Crystal record: LiVSe2 (R-3m)

LiVSe2 was modelled from NaInSe2 (R-3m) by replacing In by V, then replacing Na by Li.

The geometry is from PBEsol (420 eV cutoff) under symmetry constraints. Values from the machine-learned potential PET-OMat-S follow a separate relaxation.

Computing times, on virtual CPUs of a shared Intel Xeon (Granite Rapids) server
Method | k-points | One run
PBEsol | 11×11×11 | 82 s on 2 CPUs
HSE06 | 6×6×6 | 5 min on 2 CPUs
PET-OMat-S | n/a | under 1 s on 1 CPU
One run is the wall time to compute the 4-atom cell from scratch, at fixed geometry with those k-points, plus any analysis of its bands, orbitals and charges, which differs between methods.

A machine-learned potential finds that this structure, once disturbed, distorts and gains at least 21 meV per atom. The density of states is a broadened average over interpolated bands, and can be 20% or more from the value at the Fermi level itself. The Fermi velocity is from interpolated bands, which at times puts it 10 to 20% too low. Bulk LiVSe2 was computed with parallel spins. At its relaxed geometry under PBEsol, the lower of two antiparallel starts ends within 15 meV per magnetic atom, so the true order is left open.

Property | PBEsol | PET-OMat-S
Formation energy (eV/atom) | −0.877 | −0.884
Spin moment per atom (μB) | 0.50 | n/a
Volume per atom (Å³) | 17.82 | 18.64
Bulk modulus (GPa) | n/a | 49
Density of states at E_F (states/eV per atom) | 1.47 | n/a
Mean Fermi velocity (10⁵ m/s) | 0.9 | n/a

It has no band gap in PBEsol, and the states at the Fermi level are mainly V d.

A sample of this composition has been made, with a cell that fits Pm (Kojima et al., 2023).

At 0 K, PET-OMat-S finds it unstable, with imaginary vibration in a supercell of 32 atoms (down to 181i cm⁻¹).

The crystal is trigonal (R-3m). Its primitive cell in POSCAR format:
LiVSe2
1.0
1.8187 1.05 6.2196
-1.8187 1.05 6.2196
0 -2.1001 6.2196
Li Se V
1 2 1
Direct
0.5 0.5 0.5
0.7436 0.7436 0.7436
0.2564 0.2564 0.2564
0 0 0